Relaxed structures: Sc2Fe3Ir

One point defect at a time was put into Sc2Fe3Ir: Sc vacancy; Fe-on-Sc antisite; Ir-on-Fe antisite. The perfect cell has 24 atoms. Its lattice was held, and the atoms relaxed.

Sc2Fe3Ir (R-3m), spin-polarized, relaxed in r2SCAN:
{"group": "R-3m", "cell": {"a": 4.998, "c": 12.702}, "sites": [["Fe", "9d", 0, 0.5, 0.5], ["Ir", "3a", 0, 0, 0], ["Sc", "6c", 0, 0, 0.3753]]}

A neutral Sc vacancy in Sc2Fe3Ir (R-3m), 24-atom cell, spin-polarized, relaxed in r2SCAN:
{"group": "R3m", "cell": {"a": 9.997, "c": 12.702}, "sites": [["Fe", "9b", 0.0831, 0.1662, 0.1637], ["Fe", "9b", 0.1692, 0.0846, 0.8359], ["Fe", "18c", 0.0832, 0.4137, 0.168], ["Ir", "3a", 0, 0, 0.9991], ["Ir", "9b", 0.0087, 0.5043, 0.001], ["Sc", "3a", 0, 0, 0.3791], ["Sc", "9b", 0.0006, 0.5003, 0.6251], ["Sc", "9b", 0.0207, 0.5103, 0.3712]]}

A neutral Sc vacancy in Sc2Fe3Ir (R-3m), 24-atom cell, spin-polarized, relaxed in PBEsol:
{"group": "R3m", "cell": {"a": 9.685, "c": 12.569}, "sites": [["Fe", "9b", 0.0829, 0.1658, 0.1635], ["Fe", "9b", 0.1695, 0.0847, 0.8363], ["Fe", "18c", 0.0826, 0.414, 0.1675], ["Ir", "3a", 0, 0, 0.9997], ["Ir", "9b", 0.0045, 0.5022, 0], ["Sc", "3a", 0, 0, 0.3896], ["Sc", "9b", 0.0236, 0.5118, 0.3706], ["Sc", "9b", 0.1672, 0.3344, 0.9571]]}

A neutral Fe-on-Sc antisite in Sc2Fe3Ir (R-3m), 24-atom cell, spin-polarized, relaxed in r2SCAN:
{"group": "R3m", "cell": {"a": 9.997, "c": 12.702}, "sites": [["Fe", "3a", 0, 0, 0.6173], ["Fe", "9b", 0.0838, 0.1675, 0.1662], ["Fe", "9b", 0.1661, 0.0831, 0.8326], ["Fe", "18c", 0.0003, 0.2481, 0.5017], ["Ir", "3a", 0, 0, 0.0001], ["Ir", "9b", 0.1668, 0.3337, 0.3339], ["Sc", "3a", 0, 0, 0.3802], ["Sc", "9b", 0.0088, 0.5044, 0.3728], ["Sc", "9b", 0.167, 0.334, 0.9586]]}

A neutral Fe-on-Sc antisite in Sc2Fe3Ir (R-3m), 24-atom cell, spin-polarized, relaxed in PBEsol:
{"group": "R3m", "cell": {"a": 9.685, "c": 12.569}, "sites": [["Fe", "3a", 0, 0, 0.6145], ["Fe", "9b", 0.0838, 0.1677, 0.1662], ["Fe", "9b", 0.166, 0.083, 0.833], ["Fe", "18c", 0.0003, 0.2473, 0.5017], ["Ir", "3a", 0, 0, 0.0009], ["Ir", "9b", 0.1675, 0.3351, 0.3337], ["Sc", "3a", 0, 0, 0.3816], ["Sc", "9b", 0.0102, 0.5051, 0.3737], ["Sc", "9b", 0.1673, 0.3347, 0.9576]]}

A neutral Ir-on-Fe antisite in Sc2Fe3Ir (R-3m), 24-atom cell, spin-polarized, relaxed in r2SCAN:
{"group": "C2/m", "cell": {"a": 10.248, "b": 9.997, "c": 7.158, "beta": 91.99}, "sites": [["Fe", "2a", 0, 0, 0], ["Fe", "4f", 0.25, 0.25, 0.5], ["Fe", "8j", 0.125, 0.1254, 0.2508], ["Fe", "8j", 0.1281, 0.3743, 0.2523], ["Ir", "2b", 0, 0.5, 0], ["Ir", "4h", 0, 0.2502, 0.5], ["Ir", "4i", 0.2428, 0, 0.9972], ["Sc", "4i", 0.1246, 0.5, 0.6273], ["Sc", "4i", 0.125, 0, 0.6249], ["Sc", "8j", 0.1241, 0.2515, 0.8759]]}

A neutral Ir-on-Fe antisite in Sc2Fe3Ir (R-3m), 24-atom cell, spin-polarized, relaxed in PBEsol:
{"group": "C2/m", "cell": {"a": 10.074, "b": 9.685, "c": 6.987, "beta": 93.13}, "sites": [["Fe", "2a", 0, 0, 0], ["Fe", "4f", 0.25, 0.25, 0.5], ["Fe", "8j", 0.1247, 0.1249, 0.2504], ["Fe", "8j", 0.1299, 0.3729, 0.2546], ["Ir", "2b", 0, 0.5, 0], ["Ir", "4h", 0, 0.2506, 0.5], ["Ir", "4i", 0.2434, 0, 0.9957], ["Sc", "4i", 0.1255, 0, 0.622], ["Sc", "4i", 0.1274, 0.5, 0.624], ["Sc", "8j", 0.1233, 0.2505, 0.8758]]}
